Relaxed structures from a DFT study of As on Hf's site in HfZrO4 (Cmmm)

They can include metastable forms and reference structures, such as a clean host or a free molecule. Learned potentials proposed many of the starting structures, and made any amorphous part.

A periodic cell (AsHf11O48Zr12, charge +1), relaxed in HSE06:
72
Lattice="6.855 -6.8707 0 -6.855 -6.8707 0 0 0 -9.7154" pbc="T T T"
O 0.001 -12.507 -8.3
O 0.001 -1.238 -8.302
Zr 0.001 -10.319 -8.121
O -3.439 -8.974 -8.098
O 3.44 -8.974 -8.098
O 0.001 -8.211 -8.101
Zr -3.473 -6.872 -8.094
Zr 3.473 -6.872 -8.092
O 0.001 -5.533 -8.102
O -3.438 -4.77 -8.098
O 3.439 -4.77 -8.098
Zr 0.001 -3.421 -8.119
Hf 0 -13.74 -6.489
O -1.322 -10.364 -6.491
O 1.325 -10.363 -6.491
O -4.782 -6.873 -6.471
O -2.109 -6.872 -6.501
Hf 0 -6.87 -6.487
O 2.11 -6.872 -6.5
O 4.783 -6.872 -6.471
Hf -3.427 -3.437 -6.481
O -1.323 -3.38 -6.491
O 1.325 -3.381 -6.491
Hf 3.429 -3.437 -6.481
O 0.001 -12.439 -4.858
Zr 0.001 -10.311 -4.857
O -3.394 -8.977 -4.858
O 3.396 -8.977 -4.858
O 0.001 -8.206 -4.858
Zr -3.411 -6.872 -4.857
Zr 3.412 -6.872 -4.856
O 0.001 -5.538 -4.858
O -3.394 -4.767 -4.858
O 3.396 -4.767 -4.858
Zr 0.001 -3.433 -4.858
O 0.001 -1.305 -4.858
O -1.323 -10.363 -3.225
O 1.325 -10.364 -3.225
O -4.782 -6.872 -3.245
O -2.108 -6.872 -3.215
Hf 0.001 -6.873 -3.229
O 2.11 -6.872 -3.215
O 4.784 -6.872 -3.245
Hf -3.427 -3.437 -3.235
O -1.324 -3.381 -3.225
O 1.325 -3.38 -3.225
Hf 3.429 -3.437 -3.234
Hf 0.002 -0.003 -3.225
Zr 0 -10.321 -1.596
O -3.438 -8.973 -1.618
O 3.44 -8.974 -1.618
O 0.001 -8.212 -1.615
Zr -3.471 -6.872 -1.624
Zr 3.474 -6.872 -1.623
O 0.001 -5.533 -1.615
O -3.437 -4.771 -1.618
O 3.439 -4.771 -1.618
Zr 0 -3.424 -1.598
O 0 -12.507 -1.415
O 0 -1.238 -1.416
O -1.335 -10.287 0
O 1.337 -10.287 -0.001
As -6.854 -6.87 0
O -4.949 -6.873 0
O -2.144 -6.872 0
Hf 0.001 -6.871 -0.001
O 2.146 -6.872 -0.001
O 4.951 -6.873 -0.001
O -1.334 -3.457 0
O 1.336 -3.457 -0.001
Hf -3.427 -3.437 -0.001
Hf 3.429 -3.437 -0.001

A periodic cell (AsHf11O48Zr12, net moment 1 μB), relaxed in HSE06:
72
Lattice="6.855 -6.8707 0 -6.855 -6.8707 0 0 0 -9.7154" pbc="T T T"
O 0.002 -12.446 -8.172
O 0.002 -1.298 -8.169
Zr 0.001 -10.324 -8.108
O -3.431 -8.977 -8.096
O 3.432 -8.977 -8.096
O 0.001 -8.206 -8.098
Zr -3.461 -6.872 -8.101
Zr 3.461 -6.872 -8.101
O 0.001 -5.538 -8.098
O -3.431 -4.767 -8.097
O 3.432 -4.767 -8.097
Zr 0.001 -3.419 -8.108
O -1.33 -10.329 -6.483
O 1.332 -10.329 -6.483
O -4.767 -6.872 -6.473
O -2.1 -6.872 -6.489
Hf 0.001 -6.872 -6.483
O 2.101 -6.872 -6.488
O 4.768 -6.872 -6.474
Hf -3.427 -3.437 -6.479
O -1.33 -3.415 -6.483
O 1.332 -3.416 -6.483
Hf 3.428 -3.437 -6.479
Hf 0 -0.001 -6.5
O 0.001 -12.424 -4.858
Zr 0.001 -10.316 -4.858
O -3.415 -8.978 -4.858
O 3.416 -8.978 -4.858
O 0.001 -8.206 -4.858
Zr -3.415 -6.872 -4.859
Zr 3.417 -6.872 -4.858
O 0.001 -5.539 -4.858
O -3.415 -4.767 -4.858
O 3.416 -4.767 -4.858
Zr 0.001 -3.428 -4.858
O 0.001 -1.32 -4.858
O -1.33 -10.329 -3.233
O 1.332 -10.329 -3.233
O -4.767 -6.872 -3.242
O -2.1 -6.872 -3.228
Hf 0.001 -6.872 -3.233
O 2.102 -6.872 -3.228
O 4.769 -6.872 -3.243
Hf -3.426 -3.437 -3.237
O -1.33 -3.416 -3.233
O 1.332 -3.415 -3.233
Hf 3.428 -3.437 -3.238
Hf 0.001 -0.002 -3.216
Zr 0 -10.324 -1.608
O -3.431 -8.978 -1.62
O 3.433 -8.977 -1.62
O 0 -8.206 -1.618
Zr -3.46 -6.872 -1.615
Zr 3.462 -6.872 -1.614
O 0 -5.538 -1.618
O -3.431 -4.767 -1.619
O 3.433 -4.766 -1.62
Zr 0.001 -3.419 -1.608
O 0 -12.446 -1.545
O 0 -1.298 -1.547
O -1.335 -10.297 0
O 1.337 -10.297 -0.001
O -4.832 -6.872 -0.001
O -2.115 -6.872 0
Hf 0.001 -6.872 0
O 2.116 -6.872 -0.001
O 4.833 -6.872 0
Hf -3.426 -3.437 0
O -1.335 -3.447 0
O 1.337 -3.447 -0.001
Hf 3.428 -3.437 0
As 0.001 0 0

A periodic cell (AsHf11O48Zr12, charge -1), relaxed in HSE06:
72
Lattice="6.855 -6.8707 0 -6.855 -6.8707 0 0 0 -9.7154" pbc="T T T"
Hf 0.014 -6.87 -9.695
Zr -0.01 -10.34 -8.087
O -3.435 -8.987 -8.1
O 3.449 -8.972 -8.112
O 0.015 -8.187 -8.096
Zr -3.457 -6.87 -8.143
Zr 3.456 -6.87 -8.107
O 0.014 -5.554 -8.097
O -3.435 -4.754 -8.1
O 3.449 -4.768 -8.112
Zr -0.01 -3.401 -8.086
O -0.057 -12.298 -7.919
O -0.056 -1.444 -7.914
Hf -6.844 -6.869 -6.567
Hf -3.428 -10.304 -6.482
O 1.344 -10.259 -6.461
O -4.75 -6.869 -6.488
O -2.082 -6.871 -6.467
Hf -0.011 -6.87 -6.49
O 2.108 -6.87 -6.519
O 4.746 -6.87 -6.483
O 1.344 -3.483 -6.461
Hf -3.428 -3.437 -6.482
O -1.349 -10.238 -6.447
O -1.349 -3.504 -6.447
O -0.011 -12.393 -4.851
Zr 0.002 -10.307 -4.864
O -3.453 -8.977 -4.861
O 3.429 -8.975 -4.861
O 0.022 -8.198 -4.852
Zr -3.425 -6.87 -4.878
Zr 3.423 -6.87 -4.892
O 0.022 -5.543 -4.852
O -3.453 -4.763 -4.86
O 3.429 -4.765 -4.86
Zr 0.002 -3.434 -4.864
O -0.011 -1.347 -4.851
O -2.08 -6.87 -3.277
Hf -0.022 -6.87 -3.252
O 2.081 -6.87 -3.272
O 4.74 -6.869 -3.269
Hf 6.851 -6.871 -3.326
O -1.341 -10.294 -3.238
O 1.328 -10.329 -3.22
O -4.773 -6.87 -3.241
Hf -3.432 -3.439 -3.246
O -1.341 -3.447 -3.239
O 1.328 -3.412 -3.22
Hf 3.423 -3.431 -3.246
Zr 3.382 -6.87 -1.677
O -0.113 -12.451 -1.633
Zr -0.017 -10.286 -1.612
O -3.409 -8.984 -1.634
O 3.408 -8.974 -1.631
O 0.016 -8.206 -1.624
Zr -3.43 -6.87 -1.608
O 0.015 -5.535 -1.624
O -3.409 -4.756 -1.634
O 3.407 -4.766 -1.631
Zr -0.017 -3.454 -1.613
O -0.115 -1.291 -1.636
As 6.648 -6.87 -0.278
O 4.784 -6.869 -0.097
O -1.345 -10.292 -0.01
O 1.327 -10.318 -0.014
Hf 3.417 -10.314 -0.01
O -4.622 -6.87 -0.033
O -2.041 -6.871 -0.01
O 2.122 -6.87 -0.01
O -1.344 -3.447 -0.01
O 1.326 -3.422 -0.015
Hf 3.417 -3.426 -0.01

A periodic cell (AsHf11O48Zr12, net moment 1 μB), relaxed in HSE06:
72
Lattice="6.855 -6.8707 0 -6.855 -6.8707 0 0 0 -9.7154" pbc="T T T"
Hf -0.003 -6.87 -9.71
O -0.03 -12.42 -8.144
Zr -0.006 -10.335 -8.106
O -3.436 -8.979 -8.1
O 3.437 -8.974 -8.104
O 0.003 -8.203 -8.102
Zr -3.476 -6.871 -8.124
Zr 3.45 -6.871 -8.094
O 0.003 -5.539 -8.102
O -3.437 -4.762 -8.1
O 3.437 -4.768 -8.105
Zr -0.006 -3.406 -8.106
O -0.03 -1.324 -8.139
O -1.336 -10.312 -6.477
O 1.331 -10.32 -6.483
O -4.771 -6.87 -6.484
O -2.102 -6.871 -6.491
Hf -0.013 -6.871 -6.491
O 2.1 -6.871 -6.501
O 4.759 -6.87 -6.476
Hf 6.853 -6.871 -6.546
Hf -3.429 -3.437 -6.483
O -1.336 -3.431 -6.476
O 1.331 -3.423 -6.482
Hf 3.426 -3.434 -6.483
O -0.007 -12.419 -4.862
Zr 0 -10.314 -4.861
O -3.423 -8.977 -4.861
O 3.411 -8.975 -4.861
O 0.005 -8.204 -4.859
Zr -3.419 -6.871 -4.87
Zr 3.416 -6.871 -4.87
O 0.005 -5.538 -4.859
O -3.424 -4.764 -4.861
O 3.41 -4.766 -4.861
Zr 0 -3.427 -4.861
O -0.007 -1.323 -4.863
O 4.762 -6.87 -3.252
Hf -0.001 0 -3.271
O -1.333 -10.329 -3.234
O 1.327 -10.338 -3.228
O -4.775 -6.871 -3.245
O -2.098 -6.871 -3.246
Hf -0.014 -6.87 -3.243
O 2.095 -6.871 -3.238
Hf -3.429 -3.437 -3.242
O -1.333 -3.412 -3.234
O 1.327 -3.404 -3.228
Hf 3.425 -3.434 -3.242
Zr -0.006 -10.305 -1.607
O -3.426 -8.979 -1.627
O 3.426 -8.974 -1.624
O 0.004 -8.206 -1.621
Zr -3.462 -6.871 -1.615
Zr 3.43 -6.871 -1.644
O 0.004 -5.535 -1.621
O -3.426 -4.763 -1.627
O 3.425 -4.768 -1.624
Zr -0.006 -3.435 -1.607
O -0.034 -12.466 -1.533
O -0.034 -1.276 -1.535
As 6.766 -6.869 -0.098
O -1.34 -10.291 -0.006
O 1.331 -10.302 -0.006
O -4.793 -6.87 -0.022
O -2.101 -6.871 -0.006
O 2.127 -6.871 -0.005
O 4.857 -6.87 -0.027
O -1.34 -3.451 -0.006
Hf -3.432 -3.439 -0.006
O 1.331 -3.439 -0.006
Hf 3.422 -3.432 -0.006

A periodic cell (AsHf11O48Zr12, charge +1), relaxed in DD-RSH-CAM:
72
Lattice="6.855 -6.8707 0 -6.855 -6.8707 0 0 0 -9.7154" pbc="T T T"
O 0.001 -12.515 -8.309
O 0.001 -1.231 -8.311
Zr 0.001 -10.316 -8.124
O -3.442 -8.976 -8.098
O 3.443 -8.976 -8.098
O 0.001 -8.207 -8.101
Zr -3.474 -6.872 -8.093
Zr 3.475 -6.872 -8.091
O 0.001 -5.537 -8.102
O -3.441 -4.768 -8.098
O 3.442 -4.768 -8.098
Zr 0.001 -3.423 -8.122
Hf 0 -13.74 -6.491
O -1.316 -10.362 -6.493
O 1.319 -10.361 -6.493
O -4.78 -6.873 -6.472
O -2.116 -6.872 -6.499
Hf 0 -6.871 -6.486
O 2.117 -6.872 -6.499
O 4.781 -6.872 -6.472
Hf -3.427 -3.437 -6.481
O -1.317 -3.382 -6.492
O 1.32 -3.383 -6.492
Hf 3.429 -3.437 -6.481
O 0.001 -12.443 -4.859
Zr 0.001 -10.312 -4.857
O -3.397 -8.98 -4.858
O 3.398 -8.98 -4.858
O 0.001 -8.204 -4.858
Zr -3.414 -6.872 -4.857
Zr 3.416 -6.872 -4.856
O 0.001 -5.54 -4.858
O -3.397 -4.764 -4.858
O 3.398 -4.764 -4.858
Zr 0.001 -3.433 -4.858
O 0.001 -1.302 -4.858
O -1.318 -10.361 -3.223
O 1.319 -10.361 -3.223
O -4.78 -6.872 -3.244
O -2.115 -6.872 -3.216
Hf 0.001 -6.873 -3.229
O 2.117 -6.872 -3.217
O 4.782 -6.872 -3.244
Hf -3.427 -3.437 -3.234
O -1.318 -3.383 -3.224
O 1.319 -3.382 -3.224
Hf 3.429 -3.437 -3.234
Hf 0.002 -0.003 -3.223
Zr 0.001 -10.318 -1.593
O -3.441 -8.975 -1.618
O 3.443 -8.976 -1.618
O 0.001 -8.208 -1.615
Zr -3.473 -6.872 -1.625
Zr 3.476 -6.872 -1.624
O 0.001 -5.536 -1.615
O -3.44 -4.769 -1.618
O 3.442 -4.769 -1.618
Zr 0 -3.427 -1.595
O 0 -12.514 -1.406
O 0 -1.23 -1.407
O -1.331 -10.286 0
O 1.333 -10.286 -0.001
As -6.854 -6.87 0
O -4.954 -6.873 0
O -2.154 -6.872 0
Hf 0.001 -6.871 -0.001
O 2.156 -6.872 -0.001
O 4.955 -6.873 -0.001
O -1.33 -3.458 -0.001
O 1.332 -3.458 0
Hf -3.427 -3.437 -0.001
Hf 3.429 -3.437 -0.001

A periodic cell (AsHf11O48Zr12, net moment 1 μB), relaxed in DD-RSH-CAM:
72
Lattice="6.855 -6.8707 0 -6.855 -6.8707 0 0 0 -9.7154" pbc="T T T"
O 0.002 -12.451 -8.176
O 0.001 -1.294 -8.174
Zr 0.001 -10.324 -8.109
O -3.433 -8.98 -8.097
O 3.434 -8.98 -8.097
O 0.001 -8.203 -8.098
Zr -3.461 -6.872 -8.101
Zr 3.462 -6.872 -8.101
O 0.001 -5.541 -8.098
O -3.433 -4.764 -8.097
O 3.434 -4.764 -8.097
Zr 0.001 -3.419 -8.11
O -1.325 -10.329 -6.484
O 1.327 -10.328 -6.484
O -4.764 -6.872 -6.475
O -2.105 -6.872 -6.488
Hf 0.001 -6.872 -6.482
O 2.107 -6.872 -6.487
O 4.765 -6.872 -6.475
Hf -3.427 -3.437 -6.479
O -1.325 -3.416 -6.484
O 1.327 -3.416 -6.484
Hf 3.428 -3.437 -6.479
Hf 0 -0.001 -6.502
O 0.001 -12.428 -4.858
Zr 0.001 -10.317 -4.858
O -3.415 -8.98 -4.858
O 3.417 -8.98 -4.858
O 0.001 -8.204 -4.858
Zr -3.418 -6.872 -4.859
Zr 3.419 -6.872 -4.858
O 0.001 -5.54 -4.858
O -3.416 -4.764 -4.858
O 3.417 -4.764 -4.858
Zr 0.001 -3.427 -4.858
O 0.001 -1.316 -4.858
O -1.325 -10.328 -3.233
O 1.326 -10.329 -3.232
O -4.763 -6.872 -3.241
O -2.106 -6.872 -3.229
Hf 0.001 -6.872 -3.234
O 2.107 -6.872 -3.228
O 4.765 -6.872 -3.241
Hf -3.426 -3.437 -3.237
O -1.325 -3.416 -3.233
O 1.326 -3.416 -3.233
Hf 3.428 -3.437 -3.237
Hf 0.001 -0.002 -3.214
Zr 0.001 -10.324 -1.606
O -3.432 -8.98 -1.619
O 3.434 -8.98 -1.619
O 0.001 -8.203 -1.618
Zr -3.46 -6.872 -1.614
Zr 3.463 -6.872 -1.614
O 0 -5.541 -1.618
O -3.432 -4.764 -1.619
O 3.434 -4.764 -1.619
Zr 0.001 -3.419 -1.606
O 0 -12.451 -1.54
O 0 -1.294 -1.543
O -1.331 -10.296 0
O 1.332 -10.296 0
O -4.829 -6.871 -0.001
O -2.12 -6.872 0
Hf 0.001 -6.872 0
O 2.122 -6.872 -0.001
O 4.831 -6.872 0
Hf -3.426 -3.437 0
O -1.331 -3.448 0
O 1.332 -3.448 -0.001
Hf 3.428 -3.437 0
As 0.001 0 0

A periodic cell (AsHf11O48Zr12, charge -1), relaxed in DD-RSH-CAM:
72
Lattice="6.855 -6.8707 0 -6.855 -6.8707 0 0 0 -9.7154" pbc="T T T"
Hf 0.017 -6.87 -9.691
Zr -0.009 -10.337 -8.084
O -3.433 -8.991 -8.101
O 3.452 -8.973 -8.115
O 0.017 -8.18 -8.095
Zr -3.445 -6.87 -8.145
Zr 3.448 -6.87 -8.104
O 0.017 -5.561 -8.095
O 3.451 -4.768 -8.115
O -3.432 -4.75 -8.101
Zr -0.009 -3.404 -8.084
O -0.058 -12.274 -7.875
O -0.057 -1.468 -7.871
Hf -6.838 -6.87 -6.569
Hf -3.428 -10.303 -6.482
O 1.342 -10.248 -6.458
O -4.738 -6.87 -6.492
O -2.08 -6.87 -6.459
Hf -0.011 -6.87 -6.489
O 2.116 -6.87 -6.523
O 4.74 -6.87 -6.488
O 1.342 -3.494 -6.458
Hf -3.427 -3.438 -6.482
O -1.346 -10.225 -6.442
O -1.346 -3.516 -6.441
Zr 0.003 -10.305 -4.864
O -3.457 -8.979 -4.861
O 3.432 -8.978 -4.861
Zr -3.428 -6.87 -4.878
Zr 3.431 -6.87 -4.895
O -3.458 -4.761 -4.86
O 3.432 -4.763 -4.861
Zr 0.003 -3.436 -4.865
O -0.01 -12.395 -4.848
O 0.026 -8.195 -4.85
O 0.025 -5.546 -4.85
O -0.01 -1.346 -4.848
O -2.081 -6.87 -3.281
Hf -0.023 -6.87 -3.257
O 2.083 -6.87 -3.279
O 4.732 -6.87 -3.272
Hf 6.853 -6.871 -3.338
O -1.337 -10.289 -3.238
O 1.321 -10.33 -3.216
Hf 3.422 -10.31 -3.246
O -4.767 -6.87 -3.236
O -1.337 -3.452 -3.238
O 1.321 -3.411 -3.217
Hf 3.421 -3.43 -3.246
Zr 3.367 -6.87 -1.689
O -0.14 -12.462 -1.639
Zr -0.02 -10.277 -1.61
O -3.404 -8.987 -1.635
O 3.404 -8.976 -1.632
O 0.019 -8.205 -1.626
Zr -3.421 -6.87 -1.604
O 0.019 -5.536 -1.625
O -3.404 -4.753 -1.634
O 3.403 -4.764 -1.632
Zr -0.02 -3.463 -1.61
O -0.141 -1.28 -1.641
As 6.606 -6.87 -0.318
O 4.779 -6.87 -0.119
O -1.341 -10.294 -0.011
O 1.321 -10.32 -0.016
Hf 3.415 -10.315 -0.01
O -4.586 -6.87 -0.031
O -2.029 -6.87 -0.011
O 2.13 -6.87 -0.013
O -1.341 -3.446 -0.011
O 1.321 -3.42 -0.016
Hf 3.415 -3.425 -0.01

A periodic cell (AsHf11O48Zr12, net moment 1 μB), relaxed in DD-RSH-CAM:
72
Lattice="6.855 -6.8707 0 -6.855 -6.8707 0 0 0 -9.7154" pbc="T T T"
Hf 0.001 -6.87 -9.693
O -0.065 -12.395 -8.115
Zr -0.009 -10.353 -8.1
O -3.433 -8.988 -8.096
O 3.446 -8.972 -8.105
O 0.015 -8.192 -8.097
Zr -3.47 -6.871 -8.141
Zr 3.418 -6.871 -8.067
O 0.015 -5.551 -8.096
O -3.432 -4.754 -8.096
O 3.446 -4.77 -8.105
Zr -0.009 -3.388 -8.097
O -0.063 -1.353 -8.102
Hf -6.851 -6.871 -6.591
Hf -3.426 -10.304 -6.48
O -1.33 -10.298 -6.465
O 1.329 -10.32 -6.479
O -4.765 -6.87 -6.494
O -2.094 -6.871 -6.467
Hf -0.027 -6.872 -6.49
O 2.114 -6.871 -6.501
O 4.755 -6.87 -6.479
Hf -3.426 -3.438 -6.48
O -1.331 -3.446 -6.463
O 1.33 -3.426 -6.476
O -0.008 -12.416 -4.861
Zr 0.005 -10.314 -4.859
O -3.427 -8.981 -4.859
O 3.409 -8.976 -4.859
O 0.02 -8.202 -4.854
Zr -3.419 -6.871 -4.873
Zr 3.433 -6.871 -4.875
O 0.02 -5.54 -4.854
O -3.427 -4.761 -4.859
O 3.41 -4.765 -4.858
Zr 0.005 -3.429 -4.859
O -0.007 -1.325 -4.862
Hf -6.852 -6.872 -3.322
O -2.088 -6.871 -3.271
Hf -0.029 -6.87 -3.255
Hf -3.427 -10.302 -3.24
O -1.325 -10.327 -3.23
O 1.322 -10.348 -3.216
O -4.778 -6.87 -3.238
O 2.101 -6.87 -3.249
O 4.756 -6.871 -3.25
Hf -3.427 -3.439 -3.24
O -1.325 -3.414 -3.23
O 1.322 -3.393 -3.216
Zr 3.385 -6.87 -1.672
Zr -0.01 -10.265 -1.6
O -3.413 -8.987 -1.629
O 3.422 -8.972 -1.623
O 0.017 -8.202 -1.624
Zr -3.45 -6.87 -1.602
O 0.016 -5.538 -1.624
O -3.412 -4.754 -1.629
O 3.422 -4.77 -1.623
Zr -0.01 -3.473 -1.6
O -0.08 -12.486 -1.513
O -0.08 -1.253 -1.514
As 6.631 -6.866 -0.209
O 4.865 -6.87 -0.051
O -1.336 -10.279 -0.006
O 1.325 -10.302 -0.007
O -4.666 -6.87 -0.026
O -2.062 -6.871 -0.008
O 2.149 -6.871 -0.004
O -1.336 -3.461 -0.005
Hf -3.435 -3.443 -0.004
O 1.325 -3.439 -0.006
Hf 3.42 -3.428 -0.004
